Relaxed structures: Sc2CuGaO5

In Sc2CuGaO5, every Ga atom was replaced by Al or In. Each began in the structure of Sc2CuGaO5, and the atoms and the lattice relaxed within its symmetry.

Sc2CuGaO5 (P3m1), unstable to distortion according to a learned potential, relaxed in rev-vdW-DF2 (VASP):
{"group": "P3m1", "cell": {"a": 3.17, "c": 12.245}, "sites": [["Cu", "1b", "1/3", "2/3", 0.8666], ["Ga", "1c", "2/3", "1/3", 0.0995], ["O", "1a", 0, 0, 0.0386], ["O", "1b", "1/3", "2/3", 0.2078], ["O", "1b", "1/3", "2/3", 0.6086], ["O", "1c", "2/3", "1/3", 0.3874], ["O", "1c", "2/3", "1/3", 0.7879], ["Sc", "1a", 0, 0, 0.3276], ["Sc", "1a", 0, 0, 0.6759]]}

Sc2CuInO5 (P3m1), unstable to distortion according to a learned potential, relaxed in rev-vdW-DF2 (VASP):
{"group": "P3m1", "cell": {"a": 3.259, "c": 12.145}, "sites": [["Cu", "1b", "1/3", "2/3", 0.8646], ["In", "1c", "2/3", "1/3", 0.0968], ["O", "1a", 0, 0, 0.0145], ["O", "1b", "1/3", "2/3", 0.2161], ["O", "1b", "1/3", "2/3", 0.6126], ["O", "1c", "2/3", "1/3", 0.3911], ["O", "1c", "2/3", "1/3", 0.7889], ["Sc", "1a", 0, 0, 0.3374], ["Sc", "1a", 0, 0, 0.678]]}

Sc2CuAlO5 (P3m1), held on the lattice of Sc2CuGaO5, relaxed in r2SCAN+rVV10 (VASP):
{"group": "P3m1", "cell": {"a": 3.159, "c": 12.025}, "sites": [["Al", "1c", "2/3", "1/3", 0.1011], ["Cu", "1b", "1/3", "2/3", 0.8651], ["O", "1a", 0, 0, 0.0503], ["O", "1b", "1/3", "2/3", 0.2049], ["O", "1b", "1/3", "2/3", 0.6031], ["O", "1c", "2/3", "1/3", 0.3882], ["O", "1c", "2/3", "1/3", 0.7855], ["Sc", "1a", 0, 0, 0.3289], ["Sc", "1a", 0, 0, 0.673]]}

Sc2CuAlO5 (P3m1), held on the lattice of Sc2CuGaO5, relaxed in rev-vdW-DF2 (VASP):
{"group": "P3m1", "cell": {"a": 3.17, "c": 12.243}, "sites": [["Al", "1c", "2/3", "1/3", 0.1027], ["Cu", "1b", "1/3", "2/3", 0.8627], ["O", "1a", 0, 0, 0.0526], ["O", "1b", "1/3", "2/3", 0.2063], ["O", "1b", "1/3", "2/3", 0.6049], ["O", "1c", "2/3", "1/3", 0.3865], ["O", "1c", "2/3", "1/3", 0.7839], ["Sc", "1a", 0, 0, 0.3275], ["Sc", "1a", 0, 0, 0.6729]]}
